Relaxed structures: SnGe3Se2Te2

In SnGe3Se2Te2, every Ge atom was replaced by Zn, Cd or Pb. Each began in the structure of SnGe3Se2Te2, and the atoms and the lattice relaxed within its symmetry.

SnGe3Se2Te2 (Pm), relaxed in rev-vdW-DF2 (VASP):
{"group": "Pm", "cell": {"a": 4.496, "b": 4.125, "c": 11.538, "beta": 90.76}, "sites": [["Ge", "1a", 0.594, 0, 0.3804], ["Ge", "1b", 0.0839, 0.5, 0.1251], ["Ge", "1b", 0.3893, 0.5, 0.6283], ["Se", "1a", 0.0121, 0, 0.6395], ["Se", "1b", 0.4909, 0.5, 0.8476], ["Sn", "1a", 0.9159, 0, 0.8764], ["Te", "1a", 0.5028, 0, 0.1405], ["Te", "1b", 0.011, 0.5, 0.3623]]}

SnCd3Se2Te2 (P4mm), relaxed in rev-vdW-DF2 (VASP):
{"group": "P4mm", "cell": {"a": 4.228, "c": 11.933}, "sites": [["Cd", "1a", 0, 0, 0.1139], ["Cd", "1a", 0, 0, 0.629], ["Cd", "1b", 0.5, 0.5, 0.3852], ["Se", "1a", 0, 0, 0.8671], ["Se", "1b", 0.5, 0.5, 0.6263], ["Sn", "1b", 0.5, 0.5, 0.8633], ["Te", "1a", 0, 0, 0.3845], ["Te", "1b", 0.5, 0.5, 0.1307]]}
